Sc8AsP3Sb4 (I4/mmm)

This crystal was modelled from Sc2AsSb (P4/mmm) by replacing 75% of the As by P in an ordered pattern.

How was it computed?
r2SCAN: meta-GGA DFT (our DFT code), gave the structure
PBEsol: plane-wave DFT (our DFT code), relaxed for itself
MACE-MPA-0: machine-learned potential, relaxed for itself

Computing times, on virtual CPUs of a shared AMD EPYC server
Method | k-points | One run
r2SCAN (our DFT code) | 6×6×6 | 1.9 min on 1 CPU
r2SCAN (VASP) | 6×6×6 | not given
PBEsol (our DFT code) | 6×6×6 | 80 s on 1 CPU
mBEEF (VASP) | 6×6×6 | not given
r2SCAN+SOC (our DFT code) | 6×6×6 | 83 s on 4 CPUs
HSE06 (our DFT code) | 6×6×6 | 68 s on 16 CPUs
MACE-MPA-0 | n/a | under 1 s on 1 CPU
One run is the wall time to compute the 16-atom cell from scratch, at fixed geometry with those k-points, plus any analysis of its bands, orbitals and charges, which differs between methods.

The formation energy's elemental references include orthorhombic P. The density of states is a broadened average over interpolated bands, and can be 20% or more from the value at the Fermi level itself. The k-mesh alone can make changes of about 3% in the density of states, so its trend here is hardly resolved.

Where are the atoms?
The crystal is tetragonal, I4/mmm (No. 139), with a = 7.973 Å, c = 11.291 Å. Its sites are Sc 8h (0.252, 0.252, 0), 4e (0, 0, 0.2538), 4d (0, 1/2, 1/4); P 2b (0, 0, 1/2), 4c (0, 1/2, 0); As 2a (0, 0, 0); Sb 8f (1/4, 1/4, 1/4).

What does the calculation predict?
Property | Method and value
Formation energy (eV/atom) | r2SCAN gives −1.298, PBEsol gives −1.143, MACE-MPA-0 gives −1.076
Volume per atom (Å³) | r2SCAN gives 22.43, PBEsol gives 21.58, MACE-MPA-0 gives 22.55
Bulk modulus (GPa) | PBEsol gives 83, MACE-MPA-0 gives 74
Density of states within 0.4 eV of E_F (states/eV per atom) | r2SCAN gives 0.13, PBEsol gives 0.17
Shear modulus (GPa) | PBEsol gives 47, MACE-MPA-0 gives 47
Debye temperature from elasticity (K) | PBEsol gives 369, MACE-MPA-0 gives 372

It has no band gap in r2SCAN, and the states at the Fermi level are mainly Sc d. It has none in HSE06 either.

What is known of its stability?
At 0 K, PBEsol finds no imaginary vibration at the zone centre.